AcZn2PN4 (I-42m)

The starting structure is a calculated one from the Alexandria database (agm004774664).

Our DFT code relaxed the cell in r2SCAN, with our DFT code's soft PAW datasets, plane waves to 590 eV, Gaussian smearing of 0.02 eV. That geometry also served for the hybrid HSE06 (our DFT code) and PBEsol+SOC (VASP). A copy was also relaxed with PBEsol (our DFT code).

Computing times, on virtual CPUs of a shared AMD EPYC server
Method | k-points | One run
r2SCAN (our DFT code) | 6×6×6 | 51 s on 1 CPU
PBEsol (our DFT code) | 6×6×6 | 28 s on 1 CPU
PBEsol+SOC (VASP) | 6×6×6 | not given
r2SCAN+rVV10 (our DFT code) | 6×6×6 | 52 s on 1 CPU
TASK (VASP) | 6×6×6 | not given
SCAN0 (VASP) | 4×4×4 | not given
HSE06 (our DFT code) | 4×4×4 | 81 s on 1 CPU
HSE06+BSE (VASP) | 7×7×7 | not given
One run is the wall time to compute the 8-atom cell from scratch, at fixed geometry with those k-points, plus any analysis of its bands, orbitals and charges, which differs between methods. The time of a method with +BSE in its name includes its semilocal bands and screening, but not the run whose gap it borrows.

The formation energy's elemental references include orthorhombic P.

data_AcZn2PN4
_symmetry_space_group_name_H-M 'I-42m'
_symmetry_Int_Tables_number 121
_cell_length_a 5.306
_cell_length_b 5.306
_cell_length_c 7.092
_cell_angle_alpha 90
_cell_angle_beta 90
_cell_angle_gamma 90
loop_
_atom_site_label
_atom_site_fract_x
_atom_site_fract_y
_atom_site_fract_z
N1 0.1811 0.1811 0.3646
P1 0 0 0.5
Zn1 0 0.5 0.25
Ac1 0 0 0

Ac has 4 N at 2.58 Å; Zn has 4 N at 2.11 Å; P has 4 N at 1.66 Å.

At 0 K, r2SCAN finds no imaginary vibration at the zone centre.

Property | r2SCAN | HSE06 | PBEsol | PBEsol+SOC
Band gap (eV) | 1.84 | 2.70 | 1.46 | 1.38
Formation energy (eV/atom) | −0.810 | n/a | −0.744 | n/a
Volume per atom (Å³) | 12.48 | n/a | 12.28 | n/a
Mean static permittivity | 16.2 | n/a | 16.7 | n/a
Bulk modulus (GPa) | n/a | n/a | 161 | n/a
Harmonic-mean electron mass (m_e) | 0.269 | n/a | 0.260 | 0.255

In r2SCAN the gap is indirect; the valence edge is mainly N p; the conduction edge is mainly N s and Zn s. SCAN0 typically makes a semiconductor's gap 0.7 eV too wide. The hybrid SCAN0 in the program VASP disagrees on the band gap, giving 3.65 eV. Excitons were added by the Bethe-Salpeter equation (HSE06+BSE, in VASP), on r2SCAN bands moved rigidly to the gap of HSE06. The equation's k-mesh and limited bands can put its refractive index 5% off, or 10% near the absorption edge. HSE06's gap is often 1 to 3 eV too narrow in a wide-gap crystal, and about 1 eV in a thin film, which puts the excitons too low by as much, and an index up to 15% too high. In HSE06+BSE, the mean refractive index at 589 nm is 2.56.